Relaxed structures: K2Pb2PSb

In K2Pb2PSb, one P atom in 4 was replaced by Si or Ge. All runs used one cell of 24 atoms, in which the atoms and the lattice relaxed.

Si substituting for P in K2Pb2PSb (P3m1), 1 in 4, spin-polarized, relaxed in PBE (VASP):
{"group": "P3m1", "cell": {"a": 8.922, "c": 12.636}, "sites": [["K", "1a", 0, 0, 0.4963], ["K", "1b", "1/3", "2/3", 0.0263], ["K", "3d", 0.006, 0.503, 0.4936], ["K", "3d", 0.3402, 0.1701, 0.0244], ["P", "3d", 0.0002, 0.5001, 0.1855], ["Pb", "1c", "2/3", "1/3", 0.2808], ["Pb", "1c", "2/3", "1/3", 0.8006], ["Pb", "3d", 0.1652, 0.3305, 0.8023], ["Pb", "3d", 0.1673, 0.3345, 0.279], ["Sb", "1b", "1/3", "2/3", 0.6858], ["Sb", "3d", 0.3337, 0.1668, 0.6814], ["Si", "1a", 0, 0, 0.1876]]}

Ge substituting for P in K2Pb2PSb (P3m1), 1 in 4, spin-polarized, relaxed in PBE (VASP):
{"group": "P3m1", "cell": {"a": 8.949, "c": 12.603}, "sites": [["Ge", "1a", 0, 0, 0.1831], ["K", "1a", 0, 0, 0.4954], ["K", "1b", "1/3", "2/3", 0.0263], ["K", "3d", 0.0062, 0.5031, 0.4944], ["K", "3d", 0.3433, 0.1716, 0.0238], ["P", "3d", 0.0008, 0.5004, 0.1858], ["Pb", "1c", "2/3", "1/3", 0.2811], ["Pb", "1c", "2/3", "1/3", 0.7999], ["Pb", "3d", 0.165, 0.3301, 0.803], ["Pb", "3d", 0.1687, 0.3374, 0.2791], ["Sb", "1b", "1/3", "2/3", 0.687], ["Sb", "3d", 0.333, 0.1665, 0.6816]]}
